Relaxed structures: ZrTiSi4

One point defect at a time was put into ZrTiSi4: Ti vacancy; Zr interstitial. The perfect cell has 30 atoms. Its lattice was held, and the atoms relaxed.

A neutral Ti vacancy in ZrTiSi4 (Amm2), 30-atom cell, relaxed in PBEsol (VASP):
29
Lattice="-3.6067 7.1868 0 -7.2134 -3.5934 0 3.6067 1.7967 7.0107" pbc="T T T"
Si -3.607 1.797 0.881
Si -7.157 -1.9 0.978
Si -7.27 1.9 0.978
Si -7.284 5.269 0.977
Si -3.536 5.511 0.977
Ti -5.41 -0.005 1.409
Ti -1.818 -0.004 1.414
Ti -5.395 3.598 1.414
Ti -1.804 3.598 1.409
Si -7.242 3.588 3.312
Si -3.578 7.192 3.312
Si -5.412 -1.806 3.356
Si -3.608 0.009 3.403
Si -5.406 1.8 3.408
Si -1.807 1.793 3.408
Si -3.605 3.584 3.403
Si 0 3.593 3.401
Si -5.41 5.39 3.42
Si -1.801 5.399 3.356
Zr -3.629 -1.807 5.52
Zr -3.607 1.797 5.535
Zr 0.007 1.794 5.523
Zr -3.585 5.4 5.52
Zr -0.007 5.393 5.523
Si -1.808 -0.033 6.377
Si -5.405 3.626 6.377
Si -1.826 3.588 6.357
Si 1.826 3.599 6.357
Si -1.803 7.187 6.419

A neutral Zr interstitial in ZrTiSi4 (Amm2), 30-atom cell, relaxed in PBEsol (VASP):
31
Lattice="-3.6067 7.1868 0 -7.2134 -3.5934 0 3.6067 1.7967 7.0107" pbc="T T T"
Si -3.514 -1.671 0.813
Si -3.702 5.488 0.808
Si -7.204 -1.673 1.005
Si -3.554 1.911 1.063
Si -7.285 1.916 1.151
Ti -5.359 0.096 1.517
Ti -1.781 0.088 1.479
Ti -5.465 3.728 1.515
Ti -9.022 3.764 1.503
Ti -1.819 3.704 1.619
Si -1.832 1.692 3.391
Si -3.852 3.713 3.382
Si 0.206 3.683 3.385
Si -5.42 5.554 3.447
Si -1.777 5.74 3.417
Si -5.373 -1.691 3.52
Si -3.629 0.085 3.48
Si -0.013 0.122 3.508
Si -5.406 1.892 3.486
Si -7.145 3.742 3.536
Si -1.849 3.724 4.465
Zr -3.427 -1.581 5.648
Zr -3.605 1.906 5.616
Zr -0.18 2.064 5.602
Zr -3.725 5.368 5.624
Zr 0.13 5.364 5.639
Zr -1.809 7.352 5.714
Si -1.775 0.164 6.463
Si -5.403 3.63 6.511
Si 1.846 3.612 6.451
Si -1.853 3.772 6.743
